Crystal record: Cs2HgFBr3 (Immm)

This crystal was built from Cs2HgClBr3 (Immm) by replacing Cl by F.

How was it computed?
The geometry is from r2SCAN (our DFT code, 500 eV cutoff) under symmetry constraints. Single-point runs followed with the hybrid HSE06 (VASP). Values from PBEsol (our DFT code) follow a separate relaxation.

Computing times, on virtual CPUs of a shared AMD EPYC server
Method | k-points | One run
r2SCAN (our DFT code) | 5×5×5 | 58 s on 1 CPU
PBEsol (our DFT code) | 5×5×5 | 38 s on 1 CPU
HSE06 (VASP) | 3×3×3 | not given
One run is the wall time to compute the 7-atom cell from scratch, at fixed geometry with those k-points, plus any analysis of its bands, orbitals and charges, which differs between methods.

A machine-learned potential finds that this structure, once disturbed, distorts and gains at least 14 meV per atom. Spin-orbit coupling is left out of the properties listed below, though the crystal holds Hg. The formation energy's elemental references include the Br2 molecule.

Where are the atoms?
{"space_group": "Immm (No. 71)", "abc_angstrom": [4.772, 5.654, 18.072], "angles": [90, 90, 90], "sites": [["F", "2b", 0.5, 0, 0], ["Br", "2d", 0, 0.5, 0], ["Br", "4i", 0, 0, 0.1536], ["Cs", "4i", 0, 0, 0.3581], ["Hg", "2a", 0, 0, 0]]}

Cs has 7 Br at 3.50 to 3.71 Å; Hg has 4 Br at 2.78 to 2.83 and 2 F at 2.39 Å.

What is known of its stability?
At 0 K, r2SCAN finds a vibration that is very soft or unstable.

What does the calculation predict?
Property | r2SCAN | HSE06 | PBEsol
Band gap (eV) | 1.73 | 2.40 | 1.30
Formation energy (eV/atom) | −1.725 | n/a | −1.560
Volume per atom (Å³) | 34.83 | n/a | 33.63
Bulk modulus (GPa) | n/a | n/a | 18
Harmonic-mean electron mass (m_e) | 0.529 | n/a | 0.505
Harmonic-mean hole mass (m_e) | 0.85 | n/a | 0.78

In r2SCAN the gap is indirect; the valence edge is mainly Br p; the conduction edge is mainly Hg s and Br p.